Relaxed structures from a DFT study of interstitial Mg in WO3 (P21/c)

They can include metastable forms and reference structures, such as a clean host or a free molecule. Learned potentials proposed many of the starting structures, and made any amorphous part.

A periodic cell (MgO48W16, charge +2), relaxed in r2SCAN:
65
Lattice="0 -10.3897 0 10.5708 0 0.0118 5.0934 -5.1948 7.7434" pbc="T T T"
O 1.362 -8.744 0.03
O 3.99 -1.663 0.033
O 9.264 -6.828 0.074
O 9.263 -1.652 0.086
Mg 3.534 -9.158 0.267
O 2.474 -10.503 1.627
O 4.961 -10.073 1.552
O 2.477 -5.392 1.632
O 5.01 -4.984 1.648
W 1.283 -4.023 1.65
O 7.69 -10.612 1.707
O 10.269 -10.192 1.71
W 6.614 -9.173 1.661
O 7.676 -5.348 1.717
O 10.328 -5.01 1.701
W 6.412 -3.841 1.662
W 11.63 -9.039 1.785
O 2.843 -8.022 2.125
O 5.464 -2.319 2.129
W 9.223 -11.851 2.218
W 3.808 -11.696 2.194
O 8.083 -7.987 2.217
O 5.506 -7.542 2.164
O 10.724 -7.545 2.227
W 3.967 -6.58 2.232
W 9.05 -6.434 2.211
O 2.77 -2.772 2.204
O 8.057 -2.831 2.22
O 10.759 -2.411 2.207
O 11.814 -9.462 3.826
O 6.485 -9.425 3.825
O 6.485 -4.297 3.82
O 11.835 -4.285 3.81
O 3.892 -11.354 3.905
O 9.163 -11.395 3.931
O 3.874 -6.179 3.925
O 9.106 -6.118 3.939
O 10.216 -13.243 5.508
O 7.579 -12.816 5.478
O 12.916 -12.829 5.53
W 6.428 -9.002 5.532
W 6.544 -3.903 5.524
W 11.749 -3.83 5.503
O 4.944 -13.266 5.621
W 11.886 -9.114 5.562
O 4.888 -8.036 5.563
O 10.223 -8.046 5.574
O 7.573 -7.58 5.555
O 12.892 -7.633 5.553
W 9.119 -11.6 6.011
O 13.243 -10.269 6.038
W 9.229 -6.579 6.043
W 14.502 -11.746 6.095
O 5.342 -10.614 6.051
O 10.62 -10.61 6.083
O 7.938 -10.233 6.078
W 14.426 -6.417 6.124
O 5.377 -5.441 6.085
O 10.633 -5.414 6.069
O 13.241 -5.051 6.076
O 8.024 -4.929 6.219
O 11.743 -13.954 7.701
O 9.06 -12.299 7.682
O 6.394 -8.776 7.695
O 11.69 -8.761 7.688

A periodic cell (MgO48W16, charge +2), relaxed in r2SCAN:
65
Lattice="0 -10.3897 0 10.5708 0 0.0118 5.0934 -5.1948 7.7434" pbc="T T T"
O 3.985 -6.867 0.029
O 9.253 -6.855 0.038
O 3.97 -1.677 0.043
O 9.208 -1.705 0.036
O 7.716 -5.411 1.624
O 10.326 -5.021 1.621
W 6.548 -4.024 1.632
W 1.143 -3.868 1.63
O 2.447 -10.627 1.673
O 7.673 -10.635 1.71
O 5.014 -10.23 1.672
O 10.332 -10.237 1.669
W 1.304 -9.242 1.652
W 6.387 -9.065 1.656
O 2.421 -5.387 1.708
O 5.039 -5.01 1.69
O 5.453 -7.585 2.11
W 9.232 -6.673 2.112
O 10.744 -2.402 2.14
W 3.961 -11.856 2.219
W 9.077 -11.656 2.164
O 8.076 -8.051 2.174
O 2.785 -8.029 2.178
O 10.765 -7.627 2.182
W 3.774 -6.496 2.181
O 2.815 -2.853 2.179
O 5.524 -2.409 2.216
O 8.165 -2.93 2.355
O 6.484 -9.462 3.797
O 11.789 -9.475 3.813
O 9.152 -6.003 3.796
O 11.758 -4.262 3.812
O 3.858 -11.402 3.916
O 9.168 -11.359 3.89
O 3.877 -6.207 3.907
O 6.565 -4.307 3.876
Mg 8.79 -3.963 4.086
O 10.059 -13.355 5.427
O 4.814 -13.28 5.524
O 7.567 -12.882 5.505
O 12.811 -12.801 5.55
W 6.559 -9.134 5.518
W 11.703 -9.034 5.509
O 10.148 -8.068 5.497
O 7.6 -7.658 5.504
O 12.845 -7.63 5.526
W 11.875 -3.952 5.547
O 4.911 -8.097 5.572
W 6.329 -3.85 5.594
O 5.331 -10.658 6.024
O 10.65 -10.671 6.044
O 7.949 -10.32 5.992
O 10.635 -5.483 6.023
O 13.253 -5.066 5.979
O 7.992 -5.044 5.955
W 9.2 -11.742 6.057
W 14.368 -11.604 6.062
O 13.218 -10.219 6.067
W 14.481 -6.616 6.057
W 9.129 -6.483 6.087
O 5.333 -5.477 6.087
O 6.423 -8.79 7.648
O 6.41 -14.012 7.673
O 11.645 -14.016 7.659
O 11.665 -8.766 7.681

A periodic cell (MgO48W16, charge +2), relaxed in r2SCAN:
65
Lattice="0 -10.3897 0 10.5708 0 0.0118 5.0934 -5.1948 7.7434" pbc="T T T"
O 1.333 -8.541 0.034
O 3.995 -6.857 0.026
O 9.323 -6.864 0.012
O 3.993 -1.67 0.068
O 9.249 -1.622 0.072
Mg 0.978 -6.474 0.274
O 2.353 -5.482 1.549
O 2.434 -10.607 1.645
O 7.758 -5.374 1.648
O 10.373 -5.02 1.598
W 6.545 -4 1.636
O 7.688 -10.523 1.727
O 5.019 -10.187 1.673
O 10.327 -10.186 1.667
W 1.278 -9.235 1.717
W 6.432 -9.051 1.674
O 5.034 -4.981 1.669
W 1.18 -3.782 1.705
O 10.793 -7.49 2.116
W 3.983 -11.8 2.205
W 9.05 -11.673 2.198
O 2.815 -8.013 2.25
O 8.068 -7.98 2.231
O 5.451 -7.54 2.165
W 3.82 -6.515 2.207
O 2.826 -2.829 2.222
O 8.057 -2.783 2.209
O 5.504 -2.386 2.194
O 10.724 -2.365 2.183
W 9.18 -6.574 2.25
O 6.45 -9.45 3.845
O 11.766 -9.394 3.792
O 6.539 -4.276 3.811
O 11.804 -4.27 3.818
O 3.913 -11.347 3.911
O 9.152 -11.323 3.91
O 3.861 -6.108 3.907
O 9.145 -6.138 3.94
O 4.952 -13.207 5.521
O 10.238 -13.212 5.519
O 7.636 -12.828 5.541
W 6.431 -9.048 5.547
W 11.725 -8.975 5.523
O 7.602 -7.648 5.549
O 12.89 -7.609 5.535
W 11.711 -3.893 5.531
W 6.466 -3.823 5.498
O 12.902 -12.832 5.564
O 4.905 -8.039 5.587
O 10.197 -8.012 5.555
W 14.327 -11.652 6.027
O 10.677 -10.604 6.04
O 13.263 -10.209 6.037
W 9.171 -11.615 6.067
O 7.958 -10.249 6.094
W 9.079 -6.439 6.109
W 14.436 -6.418 6.11
O 5.356 -5.389 6.087
O 10.611 -5.416 6.055
O 7.92 -5.05 6.128
O 13.227 -5.048 6.075
O 5.437 -10.685 6.213
O 11.664 -13.949 7.702
O 11.699 -8.769 7.678
O 6.434 -8.695 7.725

A periodic cell (MgO120W40, charge +2), relaxed in r2SCAN:
161
Lattice="5.0934 -10.3897 7.7434 -10.3788 -5.1948 -7.7494 5.4774 -10.3897 -7.7316" pbc="T T T"
W -3.648 -14.38 -13.828
O -3.707 -14.614 -11.662
O -1.013 -16.549 -11.578
O -6.292 -11.356 -11.581
O -2.561 -18.006 -9.983
W -3.727 -14.182 -9.96
O -2.575 -12.79 -9.95
O 0.038 -18.376 -9.917
W 1.539 -14.178 -9.946
O -5.257 -13.185 -9.921
O 0.024 -13.176 -9.933
O -7.523 -10.205 -9.478
W -1.044 -21.978 -9.404
O -2.231 -20.603 -9.449
W -1.06 -16.79 -9.412
O -4.846 -15.784 -9.391
O 0.447 -15.77 -9.433
O -2.244 -15.409 -9.448
W -6.342 -11.593 -9.421
W -1.068 -11.574 -9.4
O -4.828 -10.574 -9.437
O -2.225 -10.174 -9.443
O 1.521 -19.139 -7.789
O -3.751 -13.942 -7.801
O 1.513 -13.946 -7.795
O -3.765 -8.75 -7.795
O -1.121 -22.383 -7.695
O -1.135 -17.195 -7.703
O -6.413 -11.989 -7.713
O -1.132 -11.994 -7.696
O 4.143 -12.01 -7.676
O -6.442 -6.828 -7.701
O -0.082 -20.544 -6.068
W 1.405 -19.506 -6.081
O 2.606 -15.755 -6.059
O -0.082 -15.351 -6.068
O 5.194 -15.376 -6.082
W 1.456 -14.36 -6.088
W -3.84 -14.335 -6.096
O -5.355 -10.175 -6.08
O 5.207 -10.174 -6.054
W -3.843 -9.171 -6.089
W 1.434 -9.148 -6.078
O -7.964 -5.38 -6.063
O 2.596 -20.942 -6.027
O -2.681 -15.75 -6.044
O -2.657 -10.541 -6.042
O 2.612 -10.543 -6.022
O -0.074 -10.163 -6.046
O 0.383 -23.153 -5.568
O 2.96 -18.354 -5.551
O -2.305 -18.348 -5.554
O 0.364 -17.939 -5.579
O -2.329 -13.152 -5.558
O -4.932 -12.774 -5.587
O 0.364 -12.773 -5.559
O 5.629 -12.773 -5.569
W -6.461 -11.763 -5.55
O 2.967 -7.956 -5.553
O -4.933 -7.577 -5.579
O 0.368 -7.522 -5.599
O 2.97 -23.557 -5.537
W -1.144 -22.171 -5.541
W 4.126 -16.968 -5.525
W -1.167 -16.91 -5.538
O 2.952 -13.153 -5.529
W -1.152 -11.764 -5.526
W 4.113 -11.761 -5.524
O -7.627 -7.991 -5.543
O -2.335 -7.915 -5.542
W -6.476 -6.613 -5.543
W -1.182 -6.54 -5.549
O 1.403 -19.772 -3.918
O 1.411 -14.661 -3.901
O -3.91 -14.606 -3.934
O 6.682 -14.639 -3.943
O -3.883 -9.403 -3.937
O 1.405 -9.397 -3.912
O -1.194 -6.101 -3.852
O -3.871 -4.216 -3.943
O 4.057 -21.724 -3.827
O -1.192 -16.533 -3.828
O 4.054 -16.521 -3.817
O -6.493 -11.355 -3.843
O -1.199 -11.371 -3.816
O 4.09 -11.353 -3.799
O 2.506 -12.799 -2.251
W 1.344 -19.372 -2.21
W 6.697 -19.418 -2.208
O -0.182 -18.38 -2.185
O 5.122 -18.384 -2.184
O -2.773 -18.001 -2.233
O 7.803 -17.996 -2.194
O 2.486 -17.931 -2.19
W -3.931 -14.186 -2.226
W 1.364 -14.212 -2.208
W 6.66 -14.201 -2.245
O -5.46 -13.191 -2.185
O -0.155 -13.209 -2.15
O 5.125 -13.212 -2.219
O -2.763 -12.81 -2.205
W -3.917 -8.99 -2.231
W 1.342 -8.982 -2.207
O -0.169 -7.979 -2.193
O -2.754 -7.601 -2.221
O 2.527 -7.615 -2.187
W 1.361 -3.809 -2.243
O -0.179 -2.798 -2.18
O -2.777 -2.404 -2.198
O 5.546 -20.974 -1.683
O 8.154 -20.601 -1.696
W 4.073 -16.864 -1.69
W -1.252 -16.787 -1.657
O -5.026 -15.787 -1.679
O 5.545 -15.775 -1.658
O -2.424 -15.406 -1.708
W -1.244 -11.597 -1.658
W 4.032 -11.59 -1.72
O -5.014 -10.582 -1.695
O 0.269 -10.59 -1.679
O -2.419 -10.212 -1.701
W -1.258 -6.385 -1.666
O 0.261 -5.385 -1.692
O -2.433 -5.004 -1.704
O 0.282 -15.799 -1.642
O 2.866 -10.224 -1.638
O 2.949 -15.292 -1.503
O -3.962 -13.961 -0.057
O 6.651 -13.906 -0.059
O 1.308 -8.749 -0.052
O 1.318 -3.561 -0.068
O 6.604 -19.158 -0.048
O 3.983 -17.238 0.023
O 1.394 -13.89 0.01
O 3.962 -12.279 -0.037
O -1.321 -6.805 0.037
O -1.322 -12.005 0.052
Mg 3.539 -14.308 0.265
O 4.949 -15.245 1.492
O 2.467 -15.675 1.599
O -0.289 -15.374 1.644
W 6.601 -14.328 1.645
O 2.436 -10.574 1.645
O 5.014 -10.178 1.613
W 1.262 -9.182 1.649
W 1.233 -3.988 1.633
O 7.686 -15.755 1.686
W 1.127 -14.298 1.745
O -0.256 -10.182 1.677
O 2.411 -5.372 1.667
O 2.847 -13.187 2.115
O 0.168 -12.753 2.192
O 5.49 -12.728 2.163
W -1.442 -11.71 2.196
W 3.966 -11.728 2.209
O 2.767 -7.969 2.183
O 0.164 -7.583 2.192
O 6.447 -14.606 3.786
O 1.229 -9.427 3.814
O 3.878 -11.347 3.909
W 3.865 -11.622 6.092

A periodic cell (MgO120W40, charge +2), relaxed in r2SCAN:
161
Lattice="5.0934 -10.3897 7.7434 -10.3788 -5.1948 -7.7494 5.4774 -10.3897 -7.7316" pbc="T T T"
W -3.661 -14.354 -13.826
O -3.732 -14.572 -11.654
O -1.051 -16.537 -11.553
O -6.297 -11.331 -11.557
W -3.789 -14.152 -9.951
O -0.055 -18.386 -9.924
O -2.627 -17.975 -9.942
W 1.522 -14.189 -9.946
O -5.327 -13.18 -9.914
O -0.009 -13.186 -9.908
O -2.621 -12.768 -9.932
W -1.12 -22.026 -9.4
O -2.251 -20.588 -9.443
W -1.125 -16.738 -9.401
O -4.857 -15.774 -9.42
O 0.416 -15.782 -9.417
O -2.274 -15.357 -9.422
W -6.364 -11.557 -9.398
W -1.087 -11.587 -9.402
O -4.838 -10.573 -9.392
O -7.537 -10.183 -9.445
O -2.246 -10.193 -9.429
O 1.509 -19.132 -7.797
O -3.795 -13.925 -7.783
O 1.485 -13.941 -7.786
O -3.769 -8.684 -7.777
O -1.181 -22.404 -7.693
O -1.177 -17.177 -7.701
O -6.447 -11.976 -7.695
O -1.15 -12.001 -7.679
O 4.133 -11.985 -7.692
O -6.433 -6.797 -7.691
O -0.091 -20.546 -6.079
W 1.418 -19.535 -6.068
O 2.599 -15.746 -6.067
O 5.187 -15.364 -6.069
O -0.093 -15.347 -6.055
W 1.444 -14.358 -6.082
W -3.886 -14.345 -6.079
O -2.701 -10.544 -6.102
O 2.606 -10.524 -6.054
O 5.202 -10.157 -6.061
O -5.367 -10.137 -6.061
O -0.084 -10.135 -6.119
W -3.857 -9.139 -6.086
W 1.431 -9.131 -6.108
O -5.383 -4.967 -6.066
O 2.592 -20.925 -6.021
O -2.691 -15.72 -6.038
O -7.968 -5.348 -6.041
O 0.351 -23.138 -5.573
O -2.35 -18.327 -5.552
O 0.336 -17.947 -5.586
O 2.935 -13.139 -5.552
O 5.627 -12.755 -5.572
O -4.941 -12.744 -5.576
W -1.18 -11.762 -5.597
O -7.622 -7.957 -5.555
O 0.338 -7.554 -5.569
W -1.17 -6.485 -5.559
O 2.946 -23.524 -5.529
W -1.173 -22.147 -5.518
O 2.934 -18.335 -5.537
W 4.113 -16.957 -5.524
W -1.184 -16.922 -5.534
O -2.335 -13.128 -5.499
O 0.336 -12.745 -5.539
W -6.476 -11.747 -5.534
W 4.097 -11.744 -5.537
O 2.942 -7.937 -5.523
O -4.91 -7.543 -5.537
W -6.466 -6.572 -5.527
O -2.255 -8.059 -5.349
O 1.359 -19.785 -3.917
O -3.92 -14.587 -3.925
O 1.39 -14.598 -3.926
O 6.646 -14.597 -3.909
O -1.225 -11.076 -3.913
O -3.861 -9.452 -3.867
O 1.381 -9.418 -3.924
O -3.916 -4.202 -3.925
O 4.072 -21.729 -3.803
O -1.222 -16.544 -3.823
O 4.064 -16.534 -3.82
O 4.065 -11.351 -3.824
O -6.502 -11.345 -3.824
O -1.209 -6.107 -3.846
Mg -1.642 -9.063 -3.599
O -0.295 -8.099 -2.336
O -2.787 -7.658 -2.278
W 1.33 -19.368 -2.209
W 6.605 -19.394 -2.216
O -0.2 -18.38 -2.166
O 5.088 -18.379 -2.173
O -2.806 -17.986 -2.198
O 2.492 -17.983 -2.21
O 7.776 -17.988 -2.209
W -3.941 -14.178 -2.219
W 1.335 -14.19 -2.221
W 6.633 -14.199 -2.203
O -5.481 -13.184 -2.166
O -0.212 -13.179 -2.226
O 5.075 -13.2 -2.156
O -2.789 -12.772 -2.235
O 2.475 -12.786 -2.191
W 1.407 -9.023 -2.209
O 2.458 -7.571 -2.197
W 1.32 -3.793 -2.214
O -0.209 -2.807 -2.173
O -2.79 -2.422 -2.191
W -4.07 -9.02 -2.137
O -2.376 -10.158 -1.786
O 5.526 -20.974 -1.665
O 8.12 -20.589 -1.707
W -1.282 -16.784 -1.657
W 4.005 -16.786 -1.655
O -5.042 -15.776 -1.699
O 0.233 -15.774 -1.689
O 5.522 -15.785 -1.652
O -2.447 -15.387 -1.703
O 2.837 -15.39 -1.698
W -1.252 -11.618 -1.657
W 4.043 -11.626 -1.671
O 0.258 -10.613 -1.689
O 2.846 -10.191 -1.72
W -1.271 -6.423 -1.668
O 0.249 -5.435 -1.691
O -2.459 -5.056 -1.694
O -5.044 -10.605 -1.645
O 6.614 -19.105 -0.067
O 1.284 -13.955 -0.054
O -3.963 -13.939 -0.058
O 1.267 -8.735 -0.077
O 1.294 -3.564 -0.057
O 6.597 -13.941 -0.042
O -1.372 -11.991 0.042
O 3.937 -11.995 0.038
O -1.327 -6.853 0.03
O 3.9 -17.215 0.055
W 1.231 -9.157 1.638
O 2.375 -15.791 1.7
O 7.691 -15.735 1.703
O 4.998 -15.348 1.673
W 1.209 -14.344 1.657
W 6.553 -14.332 1.668
O 2.397 -10.545 1.671
O -0.29 -10.155 1.669
O 4.993 -10.161 1.671
O 2.405 -5.341 1.705
W 1.219 -3.958 1.652
O 2.753 -13.171 2.174
O 0.152 -12.752 2.154
O 5.432 -12.752 2.165
W 3.902 -11.768 2.204
W -1.382 -11.741 2.219
O 2.746 -7.947 2.187
O 0.159 -7.563 2.18
O 6.459 -14.59 3.82
O 1.169 -9.407 3.809
O 3.854 -11.36 3.91
W 3.822 -11.583 6.074

A periodic cell (MgO120W40, charge +2), relaxed in r2SCAN:
161
Lattice="5.0934 -10.3897 7.7434 -10.3788 -5.1948 -7.7494 5.4774 -10.3897 -7.7316" pbc="T T T"
W -3.703 -14.341 -13.81
O -3.738 -14.575 -11.656
O -1.052 -16.524 -11.563
O -6.338 -11.34 -11.561
W -3.776 -14.155 -9.95
W 1.494 -14.174 -9.954
O -0.034 -18.364 -9.917
O -2.615 -17.969 -9.927
O -5.302 -13.167 -9.912
O -0.013 -13.164 -9.894
O -2.607 -12.77 -9.931
W -1.099 -21.962 -9.386
O -2.263 -20.575 -9.428
W -1.114 -16.755 -9.395
O -4.846 -15.762 -9.407
O 0.423 -15.765 -9.438
O -2.262 -15.363 -9.425
W -6.394 -11.578 -9.401
W -1.105 -11.563 -9.365
O -4.884 -10.563 -9.418
O -7.573 -10.201 -9.446
O -2.275 -10.184 -9.407
O 1.472 -19.128 -7.781
O -3.792 -13.92 -7.781
O 1.48 -13.93 -7.793
O -3.813 -8.745 -7.78
O -1.181 -22.379 -7.683
O -1.16 -17.164 -7.687
O -6.462 -11.994 -7.693
O -1.174 -11.985 -7.659
O 4.115 -11.998 -7.689
O -6.465 -6.784 -7.686
O -0.093 -20.556 -6.062
W 1.38 -19.518 -6.073
O -0.103 -15.34 -6.062
W -3.884 -14.344 -6.081
W 1.38 -14.302 -6.082
O -5.4 -10.151 -6.056
O -0.115 -10.152 -6.056
O 5.179 -10.165 -6.067
W 1.42 -9.174 -6.072
W -3.875 -9.124 -6.071
O 2.611 -20.905 -6.041
O -2.701 -15.721 -6.032
O 2.567 -15.727 -6.031
O 5.179 -15.36 -6.046
O 2.581 -10.557 -6.042
O -2.71 -10.533 -6.013
O -7.991 -5.335 -6.034
O 0.318 -23.139 -5.568
O 0.337 -17.937 -5.568
O 5.62 -12.761 -5.553
O -4.939 -12.736 -5.558
O 0.331 -12.738 -5.561
O -2.359 -7.939 -5.557
O -4.959 -7.545 -5.572
O 2.94 -23.517 -5.507
W -1.224 -22.144 -5.522
O -2.361 -18.318 -5.542
O 2.927 -18.332 -5.527
W -1.207 -16.935 -5.522
W 4.009 -16.892 -5.522
O -2.354 -13.123 -5.504
O 2.932 -13.149 -5.538
W 4.1 -11.766 -5.519
W -6.449 -11.723 -5.533
W -1.213 -11.728 -5.513
O -7.64 -7.961 -5.548
O 2.916 -7.958 -5.514
O 0.34 -7.565 -5.528
W -6.507 -6.558 -5.535
W -1.165 -6.57 -5.535
O -3.961 -4.161 -3.961
O 1.36 -19.779 -3.911
O -3.928 -14.579 -3.912
O 1.378 -14.602 -3.91
O 6.66 -14.592 -3.908
O -3.934 -9.386 -3.916
O 1.331 -9.447 -3.885
O 4.054 -21.691 -3.792
O -1.219 -16.523 -3.815
O 4.018 -16.509 -3.812
O -6.522 -11.337 -3.825
O -1.193 -11.302 -3.789
O 4.053 -11.329 -3.815
O -1.26 -6.145 -3.834
W 1.313 -19.364 -2.204
W 6.602 -19.367 -2.204
O 5.087 -18.355 -2.182
O -0.2 -18.346 -2.167
O -2.8 -17.974 -2.182
O 2.485 -17.98 -2.178
O 7.776 -17.988 -2.186
W -3.997 -14.211 -2.2
W 1.328 -14.179 -2.212
W 6.609 -14.173 -2.204
O -5.482 -13.167 -2.173
O -0.192 -13.173 -2.195
O 5.084 -13.171 -2.189
O -2.804 -12.776 -2.17
O 2.481 -12.773 -2.189
W -3.997 -8.96 -2.212
W 1.31 -8.999 -2.189
O -2.818 -7.589 -2.193
O 2.471 -7.616 -2.206
W 1.318 -3.774 -2.209
O -0.21 -2.77 -2.182
O -2.811 -2.4 -2.208
O -0.226 -8.015 -2.149
O 8.105 -20.584 -1.675
O -5.06 -15.768 -1.685
O 5.507 -15.761 -1.673
O -2.456 -15.374 -1.699
W -1.357 -11.601 -1.711
W 4.025 -11.578 -1.669
O -5.045 -10.579 -1.672
O -2.431 -10.171 -1.687
W -1.296 -6.383 -1.663
O 0.217 -5.378 -1.699
O -2.471 -4.994 -1.723
O 5.509 -20.953 -1.649
W -1.282 -16.761 -1.646
W 3.995 -16.769 -1.639
O 0.23 -15.736 -1.617
O 2.817 -15.379 -1.635
O 2.838 -10.193 -1.646
O 0.32 -10.663 -1.475
O 6.574 -19.13 -0.029
O -3.988 -13.931 -0.041
O 6.567 -13.935 -0.038
O 1.289 -13.682 0.022
O -1.304 -12.025 0.022
O 3.917 -12.025 0.035
O 1.315 -8.653 -0.018
O -1.369 -6.773 0.05
O 1.288 -3.563 -0.041
O 3.952 -17.198 0.063
Mg 0.916 -11.647 0.318
O 2.303 -10.639 1.537
O 2.369 -15.737 1.629
O -0.235 -10.186 1.57
O 7.672 -15.719 1.721
O -0.301 -15.334 1.656
O 4.976 -15.349 1.684
W 1.222 -14.372 1.717
W 6.484 -14.328 1.671
O 4.97 -10.132 1.672
W 1.221 -9.004 1.698
O 2.378 -5.382 1.706
W 1.221 -3.978 1.665
O 0.172 -12.648 2.102
O 2.751 -13.161 2.243
O 5.406 -12.731 2.164
W -1.446 -11.706 2.24
W 3.866 -11.73 2.204
O 2.784 -7.999 2.215
O 0.122 -7.553 2.182
O 6.45 -14.56 3.824
O 1.173 -9.413 3.818
O 3.824 -11.287 3.902
W 3.786 -11.59 6.081

A periodic cell (MgO48W16, charge +2), relaxed in HSE06:
65
Lattice="0 -10.3897 0 10.5708 0 0.0118 5.0934 -5.1948 7.7434" pbc="T T T"
O 1.386 -8.762 0.044
O 3.993 -1.612 0.019
O 9.259 -6.78 0.063
O 9.253 -1.591 0.086
Mg 3.532 -9.154 0.272
O 2.49 -10.481 1.647
O 4.975 -10.093 1.554
W 1.279 -4.038 1.647
O 7.714 -10.576 1.746
O 10.305 -10.213 1.736
W 6.606 -9.183 1.657
O 2.495 -5.37 1.671
O 5.036 -5.009 1.668
O 10.355 -5.047 1.725
W 6.408 -3.842 1.663
W 11.633 -9.037 1.788
O 7.698 -5.316 1.75
O 2.819 -8.001 2.108
O 5.468 -7.577 2.131
O 5.436 -2.338 2.092
W 9.222 -11.855 2.215
W 3.799 -11.7 2.183
O 8.048 -7.956 2.169
O 10.688 -7.569 2.183
W 3.967 -6.588 2.224
W 9.039 -6.435 2.209
O 8.027 -2.794 2.186
O 2.738 -2.742 2.158
O 10.721 -2.447 2.16
O 6.467 -9.384 3.827
O 11.809 -9.408 3.83
O 6.485 -4.245 3.837
O 11.819 -4.226 3.813
O 3.89 -11.401 3.888
O 9.187 -11.44 3.926
O 3.898 -6.234 3.917
O 9.098 -6.163 3.931
O 7.61 -12.842 5.509
W 6.433 -8.999 5.531
W 6.551 -3.9 5.538
W 11.754 -3.823 5.507
O 10.248 -13.213 5.55
O 12.946 -12.865 5.568
W 11.894 -9.113 5.565
O 4.932 -8.002 5.607
O 10.256 -8.02 5.612
O 12.93 -7.67 5.595
O 7.611 -7.622 5.58
O 4.979 -13.233 5.67
W 9.122 -11.603 6.019
O 5.314 -10.589 6.02
O 13.206 -10.307 5.997
W 9.237 -6.574 6.042
O 10.604 -5.383 6.037
O 13.215 -5.088 6.033
W 14.509 -11.742 6.094
O 10.581 -10.577 6.074
O 7.92 -10.272 6.053
W 14.428 -6.408 6.125
O 5.35 -5.406 6.067
O 8.005 -4.952 6.208
O 11.743 -14.001 7.7
O 9.052 -12.272 7.694
O 6.409 -8.84 7.697
O 11.69 -8.805 7.697

A periodic cell (MgO48W16, charge +1, net moment 1 μB), relaxed in HSE06:
65
Lattice="0 -10.3897 0 10.5708 0 0.0118 5.0934 -5.1948 7.7434" pbc="T T T"
O 1.342 -8.761 0.013
O 4.014 -1.647 0.004
O 9.301 -6.789 0.055
O 9.224 -1.603 0.072
Mg 3.601 -9.152 0.338
O 2.49 -10.494 1.607
O 4.99 -10.154 1.568
O 7.717 -10.549 1.75
O 10.336 -10.264 1.739
W 6.64 -9.067 1.667
O 2.491 -5.354 1.689
O 7.727 -5.327 1.718
O 5.063 -5.07 1.697
W 1.314 -3.905 1.663
W 6.476 -3.878 1.66
W 11.682 -9.06 1.761
O 10.385 -5.059 1.771
O 2.768 -7.997 2.085
O 8.02 -7.922 2.128
O 5.388 -7.647 2.11
O 2.71 -2.702 2.142
O 10.641 -2.488 2.146
O 5.367 -2.436 2.13
W 9.17 -11.781 2.211
W 3.886 -11.658 2.188
O 10.646 -7.644 2.213
W 3.917 -6.514 2.22
W 9.15 -6.378 2.209
O 7.965 -2.764 2.197
O 11.822 -9.45 3.843
O 6.483 -9.377 3.834
O 11.838 -4.215 3.824
O 3.897 -11.375 3.899
O 9.17 -11.415 3.933
O 3.874 -6.225 3.924
O 9.101 -6.153 3.942
O 6.52 -4.305 3.866
O 10.236 -13.208 5.522
O 7.594 -12.834 5.483
W 6.433 -8.99 5.531
W 11.748 -3.812 5.513
O 4.977 -13.242 5.636
O 12.94 -12.858 5.58
W 11.899 -9.13 5.565
O 4.924 -8.005 5.598
O 10.256 -8.031 5.585
O 12.919 -7.674 5.585
O 7.603 -7.61 5.584
W 6.569 -3.912 5.553
W 9.112 -11.603 6.009
O 5.327 -10.591 6.021
O 13.216 -10.311 6.017
W 9.251 -6.583 6.034
O 10.612 -5.392 6.034
O 13.211 -5.081 6.037
W 14.529 -11.749 6.085
O 10.579 -10.593 6.085
O 7.916 -10.262 6.057
W 14.418 -6.408 6.119
O 5.343 -5.417 6.081
O 8.021 -4.939 6.244
O 11.699 -13.991 7.685
O 9.027 -12.289 7.668
O 6.403 -8.82 7.692
O 11.678 -8.811 7.69

A periodic cell (MgO48W16, charge +2), relaxed in DD-RSH-CAM:
65
Lattice="0 -10.3897 0 10.5708 0 0.0118 5.0934 -5.1948 7.7434" pbc="T T T"
O 9.264 -6.715 0.049
O 4.006 -1.56 0.009
O 1.405 -8.805 0.059
O 9.25 -1.521 0.075
Mg 3.516 -9.154 0.288
O 4.998 -10.109 1.575
O 2.528 -10.451 1.668
W 6.603 -9.183 1.656
O 2.527 -5.338 1.725
O 5.076 -5.041 1.704
W 1.282 -4.044 1.656
W 6.408 -3.846 1.665
O 7.741 -10.535 1.792
O 10.352 -10.249 1.769
W 11.635 -9.041 1.793
O 7.743 -5.268 1.789
O 10.397 -5.086 1.769
O 2.799 -7.977 2.077
O 8.013 -7.91 2.121
O 5.442 -7.606 2.095
O 10.649 -7.606 2.133
O 2.706 -2.706 2.107
O 7.99 -2.748 2.144
O 10.676 -2.483 2.112
O 5.403 -2.37 2.056
W 9.217 -11.856 2.211
W 3.796 -11.702 2.175
W 3.966 -6.598 2.223
W 9.036 -6.432 2.208
O 6.465 -9.33 3.839
O 11.808 -9.346 3.838
O 11.815 -4.158 3.819
O 9.193 -11.496 3.917
O 3.886 -11.45 3.87
O 3.907 -6.292 3.908
O 9.098 -6.217 3.922
O 6.484 -4.202 3.854
O 7.641 -12.876 5.54
W 6.442 -8.996 5.535
W 6.556 -3.901 5.544
W 11.756 -3.818 5.509
O 10.284 -13.177 5.588
O 12.982 -12.91 5.612
W 11.893 -9.119 5.568
O 7.649 -7.661 5.619
O 12.97 -7.723 5.647
O 5.017 -13.194 5.709
O 4.981 -7.961 5.654
O 10.295 -7.983 5.654
W 9.115 -11.608 6.019
O 5.264 -10.548 5.978
O 10.534 -10.544 6.042
O 13.152 -10.356 5.954
O 7.881 -10.316 6.016
W 9.241 -6.566 6.04
O 5.305 -5.362 6.034
O 10.568 -5.35 5.996
O 13.175 -5.137 5.976
W 14.51 -11.738 6.088
W 14.423 -6.405 6.118
O 7.972 -4.978 6.19
O 11.742 -14.056 7.705
O 9.048 -12.243 7.689
O 6.407 -8.909 7.708
O 11.683 -8.861 7.708
